Relaxed structures: Al2O3

Films of Al2O3 with (001) faces were cut to different thicknesses. Each has the bulk's composition, and bare surfaces. The in-plane lattice was held at the bulk's, and all atoms relaxed.

Al2O3 (P21/c), relaxed in r2SCAN+D3(BJ)-ATM:
{"group": "P2_1/c", "cell": {"a": 3.15, "b": 12.014, "c": 5.197, "beta": 105.52}, "sites": [["Al", "4e", 0.0792, 0.666, 0.657], ["Al", "4e", 0.3186, 0.567, 0.177], ["O", "4e", 0.0922, 0.6943, 0.0043], ["O", "4e", 0.1729, 0.5081, 0.8093], ["O", "4e", 0.483, 0.1266, 0.9956]]}

The (001) surface of Al2O3 (P21/c), 5.0 Å film, relaxed in HSE06:
20
Lattice="3.1594 0 0 0 12.0237 0 0 0 17.4291" pbc="T T F"
O 1.409 3.908 6.416
O 2.989 1.465 6.932
O 2.989 6.351 6.932
Al 1.409 2.322 6.974
Al 1.409 5.493 6.974
O 2.989 9.92 7.032
Al 1.409 9.92 7.65
O 1.409 8.213 8.606
O 1.409 11.626 8.606
Al 2.989 0.902 8.715
Al 2.989 6.914 8.715
O 1.409 2.201 8.823
O 1.409 5.615 8.823
Al 1.409 3.908 9.779
O 2.989 3.908 10.397
O 2.989 0.339 10.497
O 2.989 7.476 10.497
Al 1.409 8.334 10.455
Al 1.409 11.505 10.455
O 1.409 9.92 11.013

The (001) surface of Al2O3 (P21/c), 5.0 Å film, relaxed in PBEsol:
20
Lattice="3.1719 0 0 0 12.0316 0 0 0 17.4291" pbc="T T F"
O 1.415 3.91 6.383
O 3 1.458 6.919
O 3 6.363 6.919
Al 1.415 2.323 6.963
Al 1.415 5.498 6.963
O 3 9.926 7.033
Al 1.415 9.926 7.661
O 1.415 8.215 8.607
O 1.415 11.637 8.608
Al 3 0.902 8.715
Al 3 6.918 8.714
O 1.415 2.199 8.822
O 1.415 5.621 8.821
Al 1.415 3.91 9.768
O 3 3.91 10.396
O 3 0.347 10.511
O 3 7.473 10.51
Al 1.415 8.339 10.466
Al 1.415 11.513 10.466
O 1.415 9.926 11.046

The (001) surface of Al2O3 (P21/c), 5.0 Å film, relaxed in r2SCAN:
20
Lattice="3.1569 0 0 0 12.0415 0 0 0 17.4291" pbc="T T F"
O 1.408 3.913 6.413
O 2.986 1.463 6.926
O 2.986 6.364 6.926
Al 1.408 2.324 6.969
Al 1.408 5.503 6.969
O 2.986 9.934 7.033
Al 1.408 9.934 7.658
O 1.408 8.224 8.609
O 1.408 11.644 8.609
Al 2.986 0.903 8.715
Al 2.986 6.924 8.715
O 1.408 2.203 8.82
O 1.408 5.624 8.82
Al 1.408 3.913 9.771
O 2.986 3.913 10.396
O 2.986 0.343 10.503
O 2.986 7.484 10.503
Al 1.408 8.345 10.461
Al 1.408 11.523 10.461
O 1.408 9.934 11.016

The (001) surface of Al2O3 (P21/c), 5.0 Å film, relaxed in r2SCAN+D3(BJ)-ATM:
20
Lattice="3.1501 0 0 0 12.014 0 0 0 17.4291" pbc="T T F"
O 1.405 3.905 6.408
O 2.98 1.454 6.925
O 2.98 6.355 6.925
Al 1.405 2.317 6.966
Al 1.405 5.492 6.966
O 2.98 9.912 7.029
Al 1.405 9.912 7.659
O 1.405 8.207 8.612
O 1.405 11.616 8.612
Al 2.98 0.901 8.715
Al 2.98 6.908 8.715
O 1.405 2.2 8.818
O 1.405 5.609 8.818
Al 1.405 3.905 9.77
O 2.98 3.905 10.4
O 2.98 0.348 10.505
O 2.98 7.461 10.505
Al 1.405 8.324 10.463
Al 1.405 11.499 10.463
O 1.405 9.912 11.021

The (001) surface of Al2O3 (P21/c), 7.5 Å film, relaxed in HSE06:
30
Lattice="3.1594 0 0 0 12.0237 0 0 0 19.9432" pbc="T T F"
O 2.401 5.313 5.346
Al 0.823 5.088 6.015
O 2.893 1.241 6.981
O 1.146 3.627 7.084
Al 1.294 1.982 7.567
O 0.431 5.835 7.698
Al 2.993 11.929 8.118
O 1.541 8.074 8.271
O 3.047 10.202 8.351
Al 3.107 7.232 8.533
O 1.42 0.203 8.69
Al 0.622 4.352 8.685
Al 1.47 9.672 9.003
O 0.629 2.56 9.222
O 2.176 4.721 9.624
O 3.101 7.303 10.319
O 1.488 9.464 10.721
Al 0.647 2.352 10.94
Al 1.496 7.671 11.258
O 0.698 11.821 11.253
Al 2.17 4.792 11.41
O 2.23 1.822 11.592
O 0.576 3.949 11.672
Al 2.284 0.095 11.825
O 1.687 6.189 12.245
Al 0.824 10.041 12.376
O 0.972 8.397 12.859
O 2.384 10.782 12.963
Al 1.295 6.935 13.928
O 2.876 6.711 14.597

The (001) surface of Al2O3 (P21/c), 7.5 Å film, relaxed in PBEsol:
30
Lattice="3.1719 0 0 0 12.0316 0 0 0 19.9432" pbc="T T F"
O 2.479 5.297 5.296
Al 0.895 5.087 5.981
O 2.999 1.22 6.965
O 1.249 3.64 7.084
Al 1.393 1.983 7.564
O 0.435 5.842 7.659
Al 3.098 11.967 8.178
O 1.592 8.083 8.27
O 3.135 10.227 8.387
Al 3.162 7.234 8.538
Al 0.591 4.358 8.658
O 1.519 0.264 8.754
Al 1.55 9.675 9.031
O 0.551 2.565 9.184
O 2.147 4.74 9.612
O 3.151 7.292 10.331
O 1.575 9.467 10.759
Al 0.576 2.356 10.912
O 0.607 11.767 11.19
Al 1.535 7.674 11.285
Al 2.136 4.797 11.405
O 2.163 1.804 11.557
O 0.534 3.949 11.674
Al 2.2 0.064 11.765
O 1.691 6.19 12.284
Al 0.733 10.048 12.38
O 0.877 8.392 12.859
O 2.299 10.812 12.978
Al 1.231 6.944 13.962
O 2.819 6.735 14.647

The (001) surface of Al2O3 (P21/c), 7.5 Å film, relaxed in r2SCAN:
30
Lattice="3.1569 0 0 0 12.0415 0 0 0 19.9432" pbc="T T F"
O 2.443 5.305 5.334
Al 0.867 5.087 6.012
O 2.949 1.242 6.985
O 1.21 3.64 7.103
Al 1.348 1.991 7.581
O 0.434 5.842 7.689
Al 3.048 11.974 8.159
O 1.572 8.095 8.251
O 3.094 10.242 8.37
Al 3.136 7.249 8.521
O 1.477 0.255 8.733
Al 0.603 4.363 8.685
Al 1.518 9.683 9.006
O 0.582 2.574 9.218
O 2.152 4.734 9.636
O 3.121 7.307 10.308
O 1.534 9.467 10.725
Al 0.598 2.358 10.937
O 0.639 11.786 11.21
Al 1.513 7.678 11.258
Al 2.137 4.793 11.422
O 2.179 1.8 11.573
O 0.544 3.946 11.692
Al 2.224 0.068 11.784
O 1.682 6.2 12.254
Al 0.768 10.051 12.363
O 0.906 8.401 12.841
O 2.324 10.8 12.958
Al 1.249 6.954 13.931
O 2.83 6.736 14.609

The (001) surface of Al2O3 (P21/c), 7.5 Å film, relaxed in r2SCAN+D3(BJ)-ATM:
30
Lattice="3.1501 0 0 0 12.014 0 0 0 19.9432" pbc="T T F"
O 2.467 5.281 5.328
Al 0.894 5.07 6.013
O 2.983 1.229 6.988
O 1.251 3.636 7.118
Al 1.385 1.985 7.589
O 0.434 5.827 7.683
O 1.59 8.08 8.249
Al 3.082 11.959 8.188
O 3.121 10.228 8.388
Al 0.001 7.234 8.522
Al 0.587 4.353 8.682
O 1.515 0.282 8.763
Al 1.548 9.659 9.017
O 0.543 2.57 9.208
O 2.129 4.727 9.638
O 3.132 7.287 10.305
O 1.568 9.444 10.735
Al 0.564 2.355 10.926
O 0.596 11.732 11.181
Al 1.524 7.661 11.261
Al 2.111 4.78 11.422
O 2.14 1.786 11.555
O 0.521 3.934 11.694
Al 2.179 0.055 11.755
O 1.678 6.187 12.261
Al 0.727 10.029 12.354
O 0.86 8.378 12.826
O 2.278 10.785 12.955
Al 1.217 6.945 13.93
O 2.795 6.733 14.615

The (001) surface of Al2O3 (P21/c), 10.1 Å film, relaxed in HSE06:
40
Lattice="3.1594 0 0 0 12.0237 0 0 0 22.4572" pbc="T T F"
O 2.571 5.311 5.665
O 3.129 1.528 5.934
Al 0.995 5.027 6.303
Al 1.551 1.841 6.511
O 1.269 3.467 7.269
O 0.696 5.771 7.992
O 1.687 0.813 8.093
O 1.57 8.203 8.095
O 0.023 10.677 8.224
Al 3.117 7.261 8.419
Al 1.598 9.952 8.511
Al 0.114 0.705 8.819
Al 0.741 4.044 8.856
O 0.343 2.372 9.697
O 2.32 4.611 9.728
O 2.976 7.432 10.276
O 1.535 9.761 10.313
O 0.133 0.032 10.589
Al 1.38 8.11 11.049
Al 1.767 11.296 11.203
Al 2.81 5.284 11.255
Al 0.038 2.098 11.408
O 1.285 6.044 11.869
O 3.042 3.749 12.144
O 1.6 1.42 12.182
O 2.257 10.623 12.729
O 1.074 8.384 12.76
Al 1.304 6.716 13.638
Al 0.676 10.056 13.602
Al 2.979 3.94 13.946
Al 1.46 1.249 14.039
O 1.395 4.665 14.233
O 3.007 2.191 14.363
O 2.89 6.825 14.364
O 0.721 11.783 14.465
O 0.148 9.478 15.188
Al 3.026 7.853 15.946
Al 0.423 11.039 16.155
O 1.448 7.54 16.524
O 2.005 11.323 16.792

The (001) surface of Al2O3 (P21/c), 10.1 Å film, relaxed in PBEsol:
40
Lattice="3.1719 0 0 0 12.0316 0 0 0 22.4572" pbc="T T F"
O 2.619 5.34 5.639
O 3.159 1.519 5.912
Al 1.036 5.046 6.281
Al 1.575 1.84 6.492
O 1.312 3.476 7.242
O 0.73 5.781 7.981
O 1.694 0.796 8.061
O 1.561 8.215 8.103
O 0.019 10.697 8.243
Al 3.108 7.253 8.419
Al 1.6 9.96 8.543
Al 0.114 0.678 8.787
Al 0.752 4.038 8.837
O 0.357 2.366 9.661
O 2.337 4.619 9.702
O 2.983 7.409 10.288
O 1.531 9.768 10.346
O 0.117 0.051 10.591
Al 1.382 8.1 11.078
Al 2.841 5.316 11.227
Al 1.754 11.332 11.231
Al 0.042 2.084 11.38
O 1.307 6.067 11.866
O 3.064 3.752 12.111
O 1.612 1.393 12.169
O 1.066 8.382 12.796
O 2.258 10.635 12.755
Al 0.671 10.054 13.62
Al 1.309 6.694 13.67
Al 2.995 3.944 13.914
Al 1.487 1.237 14.038
O 1.404 4.681 14.214
O 3.034 2.199 14.355
O 2.901 6.811 14.397
O 0.693 11.796 14.476
O 0.111 9.492 15.215
Al 3.02 7.856 15.965
Al 0.387 11.062 16.177
O 1.436 7.535 16.546
O 1.976 11.356 16.818

The (001) surface of Al2O3 (P21/c), 10.1 Å film, relaxed in r2SCAN:
40
Lattice="3.1569 0 0 0 12.0415 0 0 0 22.4572" pbc="T T F"
O 2.574 5.311 5.655
O 3.132 1.536 5.92
Al 0.999 5.029 6.297
Al 1.556 1.848 6.505
O 1.277 3.471 7.269
O 0.695 5.778 7.986
O 1.687 0.819 8.083
O 1.566 8.217 8.087
O 0.022 10.698 8.221
Al 3.113 7.271 8.412
Al 1.596 9.965 8.508
Al 0.115 0.706 8.813
Al 0.737 4.049 8.855
O 0.343 2.376 9.694
O 2.312 4.618 9.73
O 2.975 7.44 10.272
O 1.533 9.774 10.312
O 0.13 0.033 10.583
Al 1.38 8.122 11.05
Al 1.762 11.314 11.201
Al 2.811 5.293 11.256
Al 0.037 2.102 11.407
O 1.287 6.054 11.875
O 3.041 3.753 12.145
O 1.598 1.419 12.185
O 2.261 10.639 12.728
O 1.073 8.397 12.763
Al 1.301 6.726 13.644
Al 0.679 10.07 13.602
Al 2.977 3.944 13.949
Al 1.46 1.25 14.045
O 1.394 4.677 14.236
O 3.007 2.196 14.371
O 2.886 6.84 14.374
O 0.722 11.798 14.471
O 0.139 9.492 15.188
Al 3.017 7.869 15.953
Al 0.417 11.05 16.16
O 1.441 7.556 16.537
O 1.999 11.332 16.803

The (001) surface of Al2O3 (P21/c), 10.1 Å film, relaxed in r2SCAN+D3(BJ)-ATM:
40
Lattice="3.1501 0 0 0 12.014 0 0 0 22.4572" pbc="T T F"
O 2.576 5.313 5.664
O 3.129 1.53 5.918
Al 1.004 5.023 6.307
Al 1.555 1.842 6.505
O 1.282 3.464 7.273
O 0.699 5.764 7.996
O 1.685 0.817 8.082
O 1.558 8.199 8.092
O 0.021 10.677 8.227
Al 3.101 7.251 8.417
Al 1.591 9.943 8.516
Al 0.116 0.699 8.813
Al 0.74 4.036 8.858
O 0.347 2.369 9.692
O 2.311 4.607 9.729
O 2.967 7.417 10.276
O 1.528 9.751 10.318
O 0.127 0.034 10.584
Al 1.376 8.1 11.054
Al 1.754 11.292 11.206
Al 2.81 5.285 11.251
Al 0.037 2.093 11.403
O 1.286 6.041 11.874
O 3.036 3.744 12.139
O 1.596 1.41 12.181
O 2.252 10.614 12.728
O 1.067 8.376 12.765
Al 1.297 6.706 13.644
Al 0.674 10.043 13.6
Al 2.972 3.936 13.941
Al 1.463 1.244 14.04
O 1.392 4.67 14.23
O 3.005 2.192 14.365
O 2.878 6.824 14.375
O 0.714 11.771 14.461
O 0.131 9.471 15.185
Al 3.008 7.849 15.952
Al 0.409 11.03 16.15
O 1.435 7.537 16.539
O 1.988 11.32 16.793
